HfZrNb4N6 (C2/m)

HfZrNb4N6 was modelled from HfZrTi4N6 (C2/m; itself made from TiN by substitution) by replacing Ti by Nb.

How was it computed?
Quantum ESPRESSO relaxed the cell in PBEsol, with GBRV 1.5 ultrasoft PBEsol pseudopotentials, cutoffs of 50 Ry for the orbitals and 400 Ry for the density, and Gaussian smearing of 0.1 eV. A copy was also relaxed with the machine-learned potential PET-OMat-S.

Computing times, on virtual CPUs of a shared server
Method | k-points | One run
PBEsol (Quantum ESPRESSO) | 8×8×5 | 3.4 min on 8 CPUs
PET-OMat-S | n/a | under 1 s on 1 CPU
One run is the wall time to compute the 12-atom cell from scratch, at fixed geometry with those k-points, plus any analysis of its bands, orbitals and charges, which differs between methods.

A machine-learned potential finds that this structure, once disturbed, distorts and gains at least 17 meV per atom. The density of states is a broadened average over interpolated bands, and can be 20% or more from the value at the Fermi level itself.

Where are the atoms?
The crystal is monoclinic (C2/m). Its primitive cell in POSCAR format:
HfZrNb4N6
1.0
5.0032 -2.2029 0.0257
5.0032 2.2029 0.0257
-1.9706 0 5.9205
N Nb Zr Hf
6 4 1 1
Direct
0.5 0.5 0.5
0.5 0.5 0
0.8331 0.8331 0.1627
0.1582 0.1582 0.3263
0.8418 0.8418 0.6737
0.1669 0.1669 0.8373
0.3235 0.3235 0.6505
0.6754 0.6754 0.8243
0.3246 0.3246 0.1757
0.6765 0.6765 0.3495
0 0 0.5
0 0 0

What is known of its stability?
At 0 K, PET-OMat-S finds it unstable, with imaginary vibration at the zone centre (down to 60i cm⁻¹).

What does the calculation predict?
Method | Formation energy (eV/atom) | Volume per atom (Å³) | Density of states within 0.4 eV of E_F (states/eV per atom)
PBEsol | −1.477 | 10.89 | 0.35
PET-OMat-S | −1.256 | 11.38 | n/a

It has no band gap in PBEsol, and the states at the Fermi level are mainly Nb d.